Relaxed structures: MgAg5Ga6

One point defect at a time was put into MgAg5Ga6: Ga vacancy (site 2 of 2); Mg-on-Ga antisite (site 2 of 2); Mg-on-Ag antisite (next to 6 Ag and 6 Ga). The perfect cell has 36 atoms. Its lattice was held, and the atoms relaxed.

A neutral Ga vacancy (site 2 of 2) in MgAg5Ga6 (C2/m), 36-atom cell, relaxed in r2SCAN:
35
Lattice="5.6081 4.4496 -5.0213 5.6081 -4.4496 -5.0213 -8.0547 0 -5.2269" pbc="T T T"
Ag 2.632 1.466 -12.726
Ag 7.229 -0.003 -12.592
Ga 0.057 -1.505 -11.45
Ga 4.699 -0.037 -11.463
Ga 0.087 1.555 -11.457
Ag -2.421 1.485 -10.267
Ag -2.448 -1.542 -10.236
Mg 2.148 0.028 -10.185
Ag 6.649 1.47 -10.118
Ag 2.139 2.979 -10.129
Ga -0.429 -3.076 -8.99
Ga 4.168 -1.525 -8.897
Ga -0.463 -0.022 -8.922
Ga -0.396 2.975 -8.935
Ga 8.573 0.014 -8.669
Ga 4.148 1.582 -8.75
Ag -2.985 2.961 -7.762
Ag 1.54 -1.472 -7.691
Ag -2.969 -0.009 -7.711
Ag 1.592 1.487 -7.609
Ag 6.102 0.008 -7.525
Ga -5.462 0.022 -6.544
Ga 3.529 -2.805 -6.366
Ga -0.994 -1.549 -6.43
Ga 3.613 0.079 -6.377
Ga -0.989 1.498 -6.42
Ag -3.475 1.497 -5.168
Mg 1.025 -0.007 -5.098
Ag 1.096 2.953 -5.076
Mg 5.466 4.363 -5.134
Ga 3.139 1.537 -3.924
Ga 3.119 -1.499 -3.802
Ga -1.524 -0.05 -3.601
Ag 0.578 -1.487 -2.565
Ag 0.563 1.475 -2.546

A neutral Ga vacancy (site 2 of 2) in MgAg5Ga6 (C2/m), 36-atom cell, relaxed in PBEsol:
35
Lattice="5.5667 4.413 -4.9874 5.5667 -4.413 -4.9874 -7.9923 0 -5.1884" pbc="T T T"
Ag 2.614 1.453 -12.645
Ag 7.168 -0.005 -12.508
Ga 0.061 -1.499 -11.39
Ga 4.668 -0.026 -11.385
Ga 0.085 1.522 -11.394
Ag -2.384 1.454 -10.191
Ag 2.121 -2.931 -10.101
Mg 2.127 0.023 -10.109
Ag 6.59 1.467 -10.049
Ga -0.419 -3.035 -8.92
Ga -0.38 2.939 -8.876
Ga 4.145 -1.502 -8.823
Ga -0.465 -0.026 -8.841
Ga 8.512 0.017 -8.651
Ga 4.123 1.564 -8.696
Ag -2.952 -0.001 -7.654
Ag -2.951 2.939 -7.695
Ag 1.536 -1.456 -7.621
Ag 1.585 1.482 -7.556
Ag 6.065 -0.001 -7.483
Ga -5.416 0.022 -6.49
Ga -1.001 -1.523 -6.37
Ga -0.99 1.488 -6.364
Ga 3.489 -2.807 -6.308
Ga 3.598 0.098 -6.323
Ag -3.45 -1.458 -5.081
Mg 1.022 -0.001 -5.057
Ag 1.083 2.929 -5.052
Mg 5.427 4.302 -5.11
Ag 5.563 -1.532 -4.985
Ga 3.126 1.553 -3.896
Ga 3.104 -1.475 -3.768
Ga -1.524 -0.057 -3.585
Ag 0.58 -1.481 -2.552
Ag 0.553 1.461 -2.532

A neutral Mg-on-Ga antisite (site 2 of 2) in MgAg5Ga6 (C2/m), 36-atom cell, relaxed in r2SCAN:
36
Lattice="5.6081 4.4496 -5.0213 5.6081 -4.4496 -5.0213 -8.0547 0 -5.2269" pbc="T T T"
Ag 7.168 0.001 -12.658
Ga 0.067 -1.478 -11.505
Ga 4.674 0.004 -11.464
Ga 0.077 1.517 -11.511
Ag -2.441 -1.488 -10.25
Ag -2.428 1.507 -10.25
Mg -2.387 -4.415 -10.224
Ag 2.097 -2.947 -10.185
Mg 2.099 -0.003 -10.182
Ag 2.102 2.952 -10.154
Ag 6.629 -1.496 -10.102
Ga -0.392 -2.934 -8.945
Ga 4.135 -1.503 -8.855
Ga -0.481 -0.011 -8.886
Ga 4.158 1.462 -8.894
Ga -0.389 2.937 -8.938
Ga 8.657 0.017 -8.784
Ag -2.974 -2.956 -7.695
Ag -2.965 0.004 -7.703
Ag -2.961 2.975 -7.711
Ag 6.15 -2.961 -7.562
Ag 1.573 -1.494 -7.632
Ag 6.148 0.016 -7.567
Ag 1.537 1.443 -7.645
Ga -5.457 0.01 -6.547
Ga -1.004 -1.487 -6.363
Ga 3.63 -0.051 -6.389
Ga -1.013 1.485 -6.351
Ga 3.566 -2.98 -6.309
Mg 3.532 2.902 -6.346
Ag 1.048 -2.945 -5.093
Mg 1.061 0.016 -5.093
Ga 3.105 -1.486 -3.803
Ga -1.525 0.024 -3.787
Ga 3.115 1.483 -3.792
Ag 0.522 -1.47 -2.539

A neutral Mg-on-Ga antisite (site 2 of 2) in MgAg5Ga6 (C2/m), 36-atom cell, relaxed in PBEsol:
36
Lattice="5.5667 4.413 -4.9874 5.5667 -4.413 -4.9874 -7.9923 0 -5.1884" pbc="T T T"
Ga 0.061 -1.478 -11.422
Ga 4.65 0.002 -11.386
Ga 0.07 1.503 -11.422
Mg -2.375 -4.378 -10.152
Ag -2.42 -1.475 -10.177
Ag -2.41 1.493 -10.176
Ag 2.088 -2.925 -10.114
Mg 2.087 -0.004 -10.111
Ag 2.091 2.927 -10.084
Ag 6.581 -1.482 -10.031
Ga -0.38 -2.913 -8.879
Ga -0.38 2.919 -8.873
Ga 4.115 -1.49 -8.797
Ga -0.482 -0.003 -8.827
Ga 4.137 1.455 -8.831
Ga 8.581 0.012 -8.713
Ag -2.94 2.95 -7.657
Ag 1.553 -4.409 -7.586
Ag -2.951 -2.933 -7.639
Ag 1.565 -1.479 -7.579
Ag -2.943 0.004 -7.648
Ag 1.53 1.433 -7.591
Ag 6.1 0.014 -7.512
Ga -5.41 0.004 -6.487
Ga 3.535 -2.944 -6.275
Ga -0.999 -1.481 -6.329
Ga 3.61 -0.04 -6.34
Ga -1.007 1.483 -6.323
Mg 3.505 2.886 -6.304
Ag 1.045 -2.925 -5.059
Mg 1.052 0.012 -5.058
Ga 3.09 -1.48 -3.769
Ga -1.52 0.017 -3.773
Ga 3.095 1.475 -3.759
Ag 0.525 -1.46 -2.526
Ag 0.533 1.473 -2.524

A neutral Mg-on-Ag antisite (next to 6 Ag and 6 Ga) in MgAg5Ga6 (C2/m), 36-atom cell, relaxed in r2SCAN:
{"group": "C2/m", "cell": {"a": 15.055, "b": 8.899, "c": 9.602, "beta": 105.18}, "sites": [["Ag", "4g", 0, 0.3306, 0], ["Ag", "4h", 0, 0.3326, 0.5], ["Ag", "4i", 0.1674, 0.5, 0.1674], ["Ag", "8j", 0.1654, 0.1673, 0.6652], ["Ag", "8j", 0.1682, 0.1672, 0.1668], ["Ga", "4i", 0.0048, 0.5, 0.2503], ["Ga", "4i", 0.1656, 0, 0.4126], ["Ga", "4i", 0.1708, 0, 0.9178], ["Ga", "8j", 0.0013, 0.1723, 0.7512], ["Ga", "8j", 0.1654, 0.3334, 0.9194], ["Ga", "8j", 0.1683, 0.3327, 0.4152], ["Mg", "2a", 0, 0, 0], ["Mg", "2c", 0, 0, 0.5], ["Mg", "4i", 0.165, 0.5, 0.6671]]}

A neutral Mg-on-Ag antisite (next to 6 Ag and 6 Ga) in MgAg5Ga6 (C2/m), 36-atom cell, relaxed in PBEsol:
{"group": "C2/m", "cell": {"a": 14.948, "b": 8.826, "c": 9.529, "beta": 105.15}, "sites": [["Ag", "4g", 0, 0.331, 0], ["Ag", "4h", 0, 0.3326, 0.5], ["Ag", "4i", 0.1674, 0.5, 0.1676], ["Ag", "8j", 0.1655, 0.1674, 0.6654], ["Ag", "8j", 0.1683, 0.1671, 0.1663], ["Ga", "4i", 0.0051, 0.5, 0.2498], ["Ga", "4i", 0.1659, 0, 0.4128], ["Ga", "4i", 0.1708, 0, 0.9166], ["Ga", "8j", 0.001, 0.1724, 0.751], ["Ga", "8j", 0.1651, 0.3332, 0.92], ["Ga", "8j", 0.1684, 0.3321, 0.4144], ["Mg", "2a", 0, 0, 0], ["Mg", "2c", 0, 0, 0.5], ["Mg", "4i", 0.1647, 0.5, 0.667]]}
